Computed properties of ScHfIr2 (Cmmm)

The starting structure is a calculated one from the Alexandria database (agm003626727).

Method
r2SCAN: meta-GGA DFT (our DFT code), gave the structure
PBEsol: plane-wave DFT (our DFT code), relaxed for itself

Computing times, on virtual CPUs of a shared AMD EPYC server
Method | k-points | One run
r2SCAN (our DFT code) | 8×8×11 | 35 s on 1 CPU
PBEsol (our DFT code) | 8×8×11 | 35 s on 1 CPU
r2SCAN+SOC (VASP) | 8×8×11 | not given
mBEEF (VASP) | 8×8×11 | not given
HSE06 (our DFT code) | 7×7×9 | 40 s on 4 CPUs
One run is the wall time to compute the 4-atom cell from scratch, at fixed geometry with those k-points, plus any analysis of its bands, orbitals and charges, which differs between methods.

The plasma energy is the unscreened one, from the bands' slopes on the Fermi surface, which was sampled on a fine grid of its own, and not on the k-mesh. It is not the plasmon's energy, which is shifted by transitions between bands. Among metals that have been measured, Drude fits to optical data mostly come within 10% of such values for simple and noble metals. They are up to about 40% lower for transition metals and their compounds, and lower still for strongly correlated ones. The mean over directions is a root mean square. Spin-orbit coupling can matter with Hf and Ir: in tests on metals with 5d elements, it lowered the plasma energy by 5% typically and 17% at most. The resistivity is only the part that phonons cause in a perfect, ordered crystal, by the Boltzmann equation with harmonic phonons and no thermal expansion. In tests, half of 74 compounds measured 1.1 to 2 times r2SCAN's value, or 1.2 to 2.1 times PBEsol's, in part from their defects. A quarter measured more, carbides often several times as much, and a few about a third less than was computed. Spin-orbit coupling is left out, and can matter with Hf or Ir: in tests with Ta, W, Re, Ir and Pt, leaving it out put the resistivity 4 to 36% low. The mean over directions is the inverse of the mean conductivity, and is near a polycrystal's value.

Structure
data_ScHfIr2
_symmetry_space_group_name_H-M 'Cmmm'
_symmetry_Int_Tables_number 65
_cell_length_a 6.247
_cell_length_b 6.956
_cell_length_c 3.128
_cell_angle_alpha 90
_cell_angle_beta 90
_cell_angle_gamma 90
loop_
_atom_site_label
_atom_site_fract_x
_atom_site_fract_y
_atom_site_fract_z
Sc1 0 0 0
Hf1 0 0.5 0
Ir1 0.25 0.25 0.5

Properties
Property | r2SCAN | PBEsol
Formation energy (eV/atom) | −1.069 | −0.949
Volume per atom (Å³) | 16.99 | 16.66
Resistivity from phonons at 300 K (mean over directions), in μΩ cm | 14.4 | 12.4
Drude plasma energy (mean over directions), in eV | 5.33 | 5.55

It has no band gap in r2SCAN, and the states at the Fermi level are mainly Ir d and Hf d. It has none in HSE06 either.

Stability
At 0 K, r2SCAN finds no imaginary vibration in a supercell of 144 atoms. The machine-learned potential MACE-MPA-0 relaxes the crystal into a higher symmetry, or very nearly so.